Relaxed structures: GaB4P4Sb

In GaB4P4Sb, every Ga atom was replaced by Al or In. Each began in the structure of GaB4P4Sb, and the atoms and the lattice relaxed within its symmetry.

AlB4P4Sb (Imm2), relaxed in PBEsol (VASP):
{"group": "Imm2", "cell": {"a": 3.397, "b": 3.4, "c": 24.809}, "sites": [["Al", "2b", 0, 0.5, 0.9951], ["B", "2b", 0, 0.5, 0.2144], ["B", "2b", 0, 0.5, 0.3891], ["B", "2b", 0, 0.5, 0.6], ["B", "2b", 0, 0.5, 0.8011], ["P", "2a", 0, 0, 0.345], ["P", "2a", 0, 0, 0.5583], ["P", "2a", 0, 0, 0.757], ["P", "2a", 0, 0, 0.9326], ["Sb", "2a", 0, 0, 0.1575]]}

InB4P4Sb (Imm2), relaxed in PBEsol (VASP):
{"group": "Imm2", "cell": {"a": 3.409, "b": 3.436, "c": 25.547}, "sites": [["B", "2b", 0, 0.5, 0.2158], ["B", "2b", 0, 0.5, 0.3844], ["B", "2b", 0, 0.5, 0.6047], ["B", "2b", 0, 0.5, 0.7993], ["In", "2b", 0, 0.5, 0.9946], ["P", "2a", 0, 0, 0.3419], ["P", "2a", 0, 0, 0.5658], ["P", "2a", 0, 0, 0.7571], ["P", "2a", 0, 0, 0.9255], ["Sb", "2a", 0, 0, 0.161]]}
